Relaxed structures: Ti3TaC

In Ti3TaC, one C atom in 6 was replaced by B, F or P. All runs used one cell of 30 atoms, in which the atoms and the lattice relaxed.

B substituting for C in Ti3TaC (C2/m), 1 in 6, relaxed in r2SCAN:
30
Lattice="4.8438 -6.4065 0.0008 -4.8438 -6.4065 -0.0008 3.5217 0 -7.36" pbc="T T T"
Ti 1.996 -10.682 -6.889
C 2.085 -8.546 -6.891
Ti 2.041 -6.406 -6.857
C 6.92 -6.406 -6.885
C 2.085 -4.267 -6.891
Ti 1.996 -2.131 -6.889
Ti 3.954 -8.55 -5.972
Ti 3.954 -4.263 -5.972
Ti -0.921 -6.406 -5.914
Ti 1.183 -8.546 -4.987
Ti 6.013 -6.406 -4.977
Ti 1.183 -4.267 -4.987
Ta 3.249 -10.654 -4.019
Ta 3.239 -6.406 -4.029
Ta 3.249 -2.159 -4.019
Ta 0.296 -10.67 -3.328
Ta 0.303 -6.406 -3.33
Ta 0.296 -2.143 -3.328
Ti 2.31 -8.544 -2.395
Ti -2.479 -6.406 -2.443
Ti 2.31 -4.268 -2.395
Ti -0.434 -8.545 -1.374
Ti 4.349 -6.406 -1.412
Ti -0.434 -4.268 -1.374
Ti 1.539 -10.633 -0.483
C 1.44 -8.528 -0.463
B -3.407 -6.406 -0.482
Ti 1.53 -6.406 -0.473
C 1.44 -4.285 -0.463
Ti 1.539 -2.18 -0.483

B substituting for C in Ti3TaC (C2/m), 1 in 6, relaxed in PBEsol:
30
Lattice="4.8115 -6.3754 0.0272 -4.8115 -6.3754 -0.0272 3.4582 0 -7.2319" pbc="T T T"
Ti 1.943 -10.631 -6.784
C 2.033 -8.505 -6.779
C 2.033 -4.246 -6.779
Ti 1.943 -2.119 -6.784
Ti 1.987 -6.375 -6.744
C 6.838 -6.375 -6.747
Ti 3.881 -8.508 -5.844
Ti -0.966 -6.375 -5.807
Ti 3.881 -4.243 -5.844
Ti 1.111 -8.504 -4.908
Ti 5.908 -6.375 -4.869
Ti 1.111 -4.247 -4.908
Ta 3.179 -6.375 -3.958
Ta 3.193 -10.601 -3.945
Ta 3.193 -2.15 -3.945
Ta 0.287 -10.617 -3.268
Ta 0.298 -6.375 -3.272
Ta 0.287 -2.134 -3.268
Ti -2.442 -6.375 -2.424
Ti 2.319 -8.503 -2.35
Ti 2.319 -4.248 -2.35
Ti -0.424 -8.499 -1.371
Ti 4.325 -6.375 -1.391
Ti -0.424 -4.252 -1.371
Ti 1.533 -10.579 -0.466
B -3.389 -6.375 -0.487
Ti 1.525 -6.375 -0.454
Ti 1.533 -2.171 -0.466
C 1.429 -8.486 -0.447
C 1.429 -4.265 -0.447

B substituting for C in Ti3TaC (C2/m), 1 in 6, relaxed in HSE06:
30
Lattice="4.8177 -6.3747 -0.0186 -4.8177 -6.3747 0.0186 3.5322 0 -7.3946" pbc="T T T"
Ti 2.015 -10.625 -6.918
C 2.101 -8.501 -6.911
Ti 2.063 -6.375 -6.892
C 6.914 -6.375 -6.926
C 2.101 -4.249 -6.911
Ti 2.015 -2.124 -6.918
Ti 3.967 -8.511 -6.024
Ti 3.967 -4.239 -6.024
Ti -0.879 -6.375 -5.947
Ti 1.216 -8.507 -5.006
Ti 6.025 -6.375 -5.016
Ti 1.216 -4.243 -5.006
Ta 3.249 -10.6 -4.04
Ta 3.252 -6.375 -4.048
Ta 3.249 -2.149 -4.04
Ta 0.299 -10.616 -3.347
Ta 0.304 -6.375 -3.348
Ta 0.299 -2.134 -3.347
Ti 2.293 -8.503 -2.405
Ti -2.464 -6.375 -2.436
Ti 2.293 -4.247 -2.405
Ti -0.438 -8.509 -1.359
Ti 4.318 -6.375 -1.412
Ti -0.438 -4.241 -1.359
Ti 1.525 -10.576 -0.482
C 1.432 -8.483 -0.478
B -3.387 -6.375 -0.481
Ti 1.519 -6.375 -0.472
C 1.432 -4.266 -0.478
Ti 1.525 -2.173 -0.482

F substituting for C in Ti3TaC (C2/m), 1 in 6, relaxed in r2SCAN:
30
Lattice="4.9085 -6.4932 0.1721 -4.9085 -6.4932 -0.1721 3.3085 0 -6.9577" pbc="T T T"
Ti 1.751 -10.816 -6.578
C 1.813 -8.634 -6.586
C 1.813 -4.353 -6.586
Ti 1.751 -2.171 -6.578
Ti 1.887 -6.493 -6.505
C 6.8 -6.493 -6.409
Ti -1.274 -6.493 -5.604
Ti 3.689 -8.663 -5.544
Ti 3.689 -4.324 -5.544
Ti 0.92 -8.703 -4.679
Ti 0.92 -4.283 -4.679
Ti 5.785 -6.493 -4.558
Ta 3.069 -10.818 -3.789
Ta 3.036 -6.493 -3.849
Ta 3.069 -2.169 -3.789
Ta 0.178 -6.493 -3.186
Ta 0.276 -10.851 -3.098
Ta 0.276 -2.135 -3.098
Ti -2.55 -6.493 -2.551
Ti 2.4 -8.621 -2.271
Ti 2.4 -4.365 -2.271
Ti -0.373 -8.641 -1.4
Ti -0.373 -4.346 -1.4
Ti 4.452 -6.493 -1.314
F -3.441 -6.493 -0.504
Ti 1.569 -10.72 -0.418
C 1.472 -8.638 -0.384
Ti 1.58 -6.493 -0.392
C 1.472 -4.349 -0.384
Ti 1.569 -2.266 -0.418

F substituting for C in Ti3TaC (C2/m), 1 in 6, relaxed in PBEsol:
30
Lattice="4.8773 -6.4661 0.2005 -4.8773 -6.4661 -0.2005 3.2424 0 -6.8196" pbc="T T T"
Ti 1.698 -10.772 -6.457
C 1.763 -8.602 -6.457
C 1.763 -4.33 -6.457
Ti 1.698 -2.16 -6.457
Ti 1.816 -6.466 -6.387
C 6.708 -6.466 -6.259
Ti -1.32 -6.466 -5.506
Ti 3.607 -8.639 -5.409
Ti 3.607 -4.293 -5.409
Ti 0.837 -8.661 -4.579
Ti 0.837 -4.271 -4.579
Ti 5.7 -6.466 -4.419
Ta 2.994 -6.466 -3.787
Ta 2.987 -10.776 -3.698
Ta 2.987 -2.156 -3.698
Ta 0.207 -6.466 -3.128
Ta 0.258 -10.792 -3.037
Ta 0.258 -2.14 -3.037
Ti -2.512 -6.466 -2.547
Ti 2.397 -8.571 -2.232
Ti 2.397 -4.361 -2.232
Ti -0.356 -8.595 -1.395
Ti -0.356 -4.337 -1.395
Ti 4.439 -6.466 -1.284
F -3.421 -6.466 -0.534
Ti 1.573 -10.68 -0.413
C 1.465 -8.603 -0.365
Ti 1.567 -6.466 -0.36
C 1.465 -4.33 -0.365
Ti 1.573 -2.252 -0.413

F substituting for C in Ti3TaC (C2/m), 1 in 6, relaxed in HSE06 (doubtful: it relaxed to a cell whose proportions differ from the given one's by over 8%):
30
Lattice="4.8291 -6.3279 -0.0272 -4.8291 -6.3279 0.0272 3.553 0 -7.3941" pbc="T T T"
Ti 2.02 -10.537 -6.933
C 2.113 -8.416 -6.9
Ti 2.146 -6.328 -6.859
C 6.994 -6.328 -6.949
C 2.113 -4.24 -6.9
Ti 2.02 -2.119 -6.933
Ti 4.009 -8.475 -6.043
Ti 4.009 -4.18 -6.043
Ti -0.883 -6.328 -5.872
Ti 6.047 -6.328 -5.054
Ti 1.226 -8.474 -5.007
Ti 1.226 -4.181 -5.007
Ta 3.226 -6.328 -4.062
Ta 3.269 -10.552 -4.033
Ta 3.269 -2.103 -4.033
Ta 0.316 -6.328 -3.352
Ta 0.277 -10.572 -3.327
Ta 0.277 -2.084 -3.327
Ti -2.441 -6.328 -2.452
Ti 2.305 -8.453 -2.405
Ti 2.305 -4.203 -2.405
Ti 4.313 -6.328 -1.456
Ti -0.459 -8.443 -1.339
Ti -0.459 -4.213 -1.339
Ti 1.544 -10.473 -0.484
C 1.423 -8.419 -0.505
Ti 1.543 -6.328 -0.472
C 1.423 -4.237 -0.505
Ti 1.544 -2.183 -0.484
F -3.417 -6.328 -0.434

P substituting for C in Ti3TaC (C2/m), 1 in 6, relaxed in r2SCAN:
30
Lattice="4.9051 -6.5478 0.0739 -4.9051 -6.5478 -0.0739 3.4554 0 -7.1806" pbc="T T T"
Ti 1.897 -10.931 -6.744
C 2.018 -8.752 -6.742
C 2.018 -4.343 -6.742
Ti 1.897 -2.164 -6.744
Ti 2.042 -6.548 -6.643
C 6.853 -6.548 -6.631
Ti 3.874 -8.751 -5.777
Ti 3.874 -4.345 -5.777
Ti -1.172 -6.548 -5.658
Ti 1.06 -8.769 -4.881
Ti 1.06 -4.326 -4.881
Ti 5.864 -6.548 -4.786
Ta 3.251 -10.849 -3.888
Ta 3.158 -6.548 -3.948
Ta 3.251 -2.246 -3.888
Ta 0.268 -10.882 -3.255
Ta 0.343 -6.548 -3.266
Ta 0.268 -2.214 -3.255
Ti -2.376 -6.548 -2.625
Ti 2.352 -8.714 -2.342
Ti 2.352 -4.381 -2.342
Ti -0.401 -8.732 -1.376
Ti 4.269 -6.548 -1.413
Ti -0.401 -4.363 -1.376
P -3.483 -6.548 -0.545
Ti 1.605 -10.761 -0.446
C 1.465 -8.686 -0.422
Ti 1.553 -6.548 -0.445
C 1.465 -4.409 -0.422
Ti 1.605 -2.335 -0.446

P substituting for C in Ti3TaC (C2/m), 1 in 6, relaxed in PBEsol:
30
Lattice="4.8931 -6.5268 0.138 -4.8931 -6.5268 -0.138 3.3499 0 -6.9659" pbc="T T T"
Ti 1.8 -10.896 -6.558
C 1.916 -8.727 -6.566
C 1.916 -4.327 -6.566
Ti 1.8 -2.158 -6.558
Ti 1.944 -6.527 -6.463
C 6.745 -6.527 -6.388
Ti 3.743 -8.716 -5.556
Ti 3.743 -4.338 -5.556
Ti -1.301 -6.527 -5.508
Ti 0.927 -8.726 -4.728
Ti 0.927 -4.328 -4.728
Ti 5.728 -6.527 -4.564
Ta 3.121 -10.799 -3.754
Ta 3.051 -6.527 -3.843
Ta 3.121 -2.254 -3.754
Ta 0.249 -10.834 -3.154
Ta 0.327 -6.527 -3.181
Ta 0.249 -2.219 -3.154
Ti -2.376 -6.527 -2.636
Ti 2.388 -8.652 -2.267
Ti 2.388 -4.401 -2.267
Ti -0.363 -8.674 -1.388
Ti 4.295 -6.527 -1.363
Ti -0.363 -4.379 -1.388
P -3.469 -6.527 -0.562
Ti 1.62 -10.725 -0.432
C 1.471 -8.66 -0.383
Ti 1.562 -6.527 -0.406
C 1.471 -4.394 -0.383
Ti 1.62 -2.329 -0.432

P substituting for C in Ti3TaC (C2/m), 1 in 6, relaxed in HSE06:
30
Lattice="4.8537 -6.4611 -0.0139 -4.8537 -6.4611 0.0139 3.5507 0 -7.3759" pbc="T T T"
Ti 2.003 -10.776 -6.907
C 2.128 -8.627 -6.878
C 6.909 -6.461 -6.874
C 2.128 -4.295 -6.878
Ti 2.003 -2.146 -6.907
Ti 2.138 -6.461 -6.802
Ti 3.992 -8.658 -5.997
Ti 3.992 -4.264 -5.997
Ti -0.976 -6.461 -5.82
Ti 1.203 -8.696 -5.005
Ti 6 -6.461 -5.007
Ti 1.203 -4.226 -5.005
Ta 3.258 -6.461 -4.062
Ta 3.344 -10.731 -4.021
Ta 3.344 -2.191 -4.021
Ta 0.389 -6.461 -3.379
Ta 0.314 -10.779 -3.328
Ta 0.314 -2.143 -3.328
Ti -2.317 -6.461 -2.569
Ti 2.288 -8.632 -2.419
Ti 2.288 -4.29 -2.419
Ti 4.154 -6.461 -1.44
Ti -0.442 -8.654 -1.342
Ti -0.442 -4.269 -1.342
Ti 1.561 -10.614 -0.455
C 1.435 -8.561 -0.483
P -3.456 -6.461 -0.541
Ti 1.508 -6.461 -0.469
C 1.435 -4.361 -0.483
Ti 1.561 -2.308 -0.455
